LuAuAl (F-43m)

LuAuAl was built from LuAuSn (F-43m) by replacing Sn by Al.

How was it computed?
VASP relaxed the cell in PBE, with PBE PAW potentials (Al, Lu, Au), a 500 eV cutoff, Gaussian smearing of 0.1 eV. A copy was also relaxed with the machine-learned potential PET-OMat-S and r2SCAN (VASP).

Computing times, on virtual CPUs of a shared server
Method | k-points | Work | Runs | Total CPU time
PBE (VASP) | 10×10×10 | 6 cells of 3 atoms, relaxed, with phonons and elastic constants | 90 | 4.7 h
r2SCAN (VASP) | 10×10×10 | 6 cells of 3 atoms, relaxed, with phonons | 36 | 5.4 h
PET-OMat-S | n/a | 6 cells of 3 atoms, relaxed, with phonons and elastic constants | 83 | 0.4 min
This crystal was computed as one of a series. A total includes any relaxation, mostly from another method's geometry, and further runs for band edges, spin states, other properties or references, whose cells and meshes can differ.

The density of states is a broadened average over interpolated bands, and can be 20% or more from the value at the Fermi level itself. PBE: This metal's shear constants change too much with the k-mesh or smearing to give. The Fermi velocity is from interpolated bands, which at times puts it 10 to 20% too low.

Where are the atoms?
{"space_group": "F-43m (No. 216)", "abc_angstrom": [6.518, 6.518, 6.518], "angles": [90, 90, 90], "sites": [["Al", "4a", 0, 0, 0], ["Lu", "4b", 0, 0, 0.5], ["Au", "4d", 0.25, 0.25, 0.75]]}

What is known of its stability?
At 0 K, PBE finds no imaginary vibration at the zone centre.

What does the calculation predict?
Property | PBE | PET-OMat-S | r2SCAN
Formation energy (eV/atom) | −0.585 | −0.627 | n/a
Volume per atom (Å³) | 23.07 | 22.94 | 22.62
Bulk modulus (GPa) | 84 | 82 | n/a
Density of states at E_F (states/eV per atom) | 1.18 | n/a | 1.08
Highest phonon at Γ (cm⁻¹) | 193 | 183 | 204
Mean Fermi velocity (10⁵ m/s) | 2.5 | n/a | 2.8

It has no band gap in PBE, and the states at the Fermi level are mainly Lu d and Au p.